Magnetic moments of SrGdFe4O7 (P21)

The starting structure is that of BaDyFe4O7 (P21), with Dy replaced by Gd, and Ba replaced by Sr.

Method
VASP relaxed the atoms and the lattice in PBE+U, with PBE PAW potentials (O, Fe_pv, Sr_sv, Gd), a 520 eV cutoff, Gaussian smearing of 0.05 eV, U = 5.3 eV on Fe d, U = 6 eV on Gd f and 4×3×4 k-points along the computed cell's own vectors. The spins are collinear and spin–orbit coupling is left out, so no moment has an orbital part. An atom's moment is the part within a sphere round it, so the atoms' moments needn't add up to the cell's. In a test, such moments on V to Ni lay typically 0.2 to 0.4 μB from measured ordered moments. In a test, a search of spin orders like the one below ended with antiparallel spins for three in four known antiferromagnets, and with parallel ones for seven in eight ferromagnets.

Computing times, on virtual CPUs of a shared Intel Xeon server
Method | k-points | Work | Runs | Total CPU time
PBE+U (VASP) | 4×3×4 | 1 cell of 26 atoms, relaxed | 10 | 68 h
A total includes any relaxation, mostly from another method's geometry, and further runs for band edges, spin states, other properties or references, whose cells and meshes can differ.

The PBE+U formation energy is against the pure elements, each relaxed by the same method but with no U on Fe. It includes the fitted corrections of Wang et al. (2021) that the Materials Project uses: −0.687 eV for each O and −2.256 eV for each Fe. In a test on known compounds, such values lay typically 0.05 eV per atom from measured enthalpies, and over 0.18 in one case of ten. It doesn't show whether the crystal is stable against other compounds.

Structure
The crystal is monoclinic, P21 (No. 4), with a = 6.300 Å, b = 9.203 Å, c = 6.349 Å, β = 91.4°. These and the sites are of the conventional cell, and the computed one has 26 atoms.

Element | Site | Position | Spin moment in PBE+U (μB)
O | 2a | 0.2069, 0.9952, 0.2371 | 0.00
O | 2a | 0.2469, 0.4934, 0.1981 | 0.10
O | 2a | 0.5831, 0.1966, 0.4100 | −0.06
O | 2a | 0.9592, 0.2374, 0.0448 | 0.16
O | 2a | 0.5575, 0.7808, 0.0898 | −0.02
O | 2a | 0.0673, 0.2872, 0.5340 | 0.10
O | 2a | 0.7596, 0.4934, 0.2714 | 0.10
Fe | 2a | 0.0096, 0.3737, 0.2655 | 4.18
Fe | 2a | 0.2881, 0.1309, 0.4814 | −3.66
Fe | 2a | 0.2428, 0.1250, 0.9952 | 3.67
Fe | 2a | 0.5072, 0.3575, 0.2020 | −3.67
Sr | 2a | 0.2079, 0.4979, 0.7830 | 0.00
Gd | 2a | 0.2479, 0.7490, 0.2665 | 6.85

Results
Net spin moment of the 26-atom cell: PBE+U gives 16.00 μB
Formation energy: PBE+U gives −2.235 eV/atom
Volume: PBE+U gives 14.15 Å³ per atom

In PBE+U the state given has antiparallel spins that don't cancel, and a gap at the computed k-points. Its spins started with sizes of 5 μB on Fe and 7 μB on Gd. The crystal was first relaxed from a start with parallel spins, and two other patterns of signs were then tried at that geometry. The lower lay 38 meV per atom of Fe or Gd below the first state, so it was relaxed in its turn and is the one given. The first had parallel spins, with a net moment of 48.00 μB for this cell. An order that wasn't tried may lie lower. The relaxation kept the symmetry of the atoms and their starting spins. Any distortions of under 0.02 Å were then averaged out.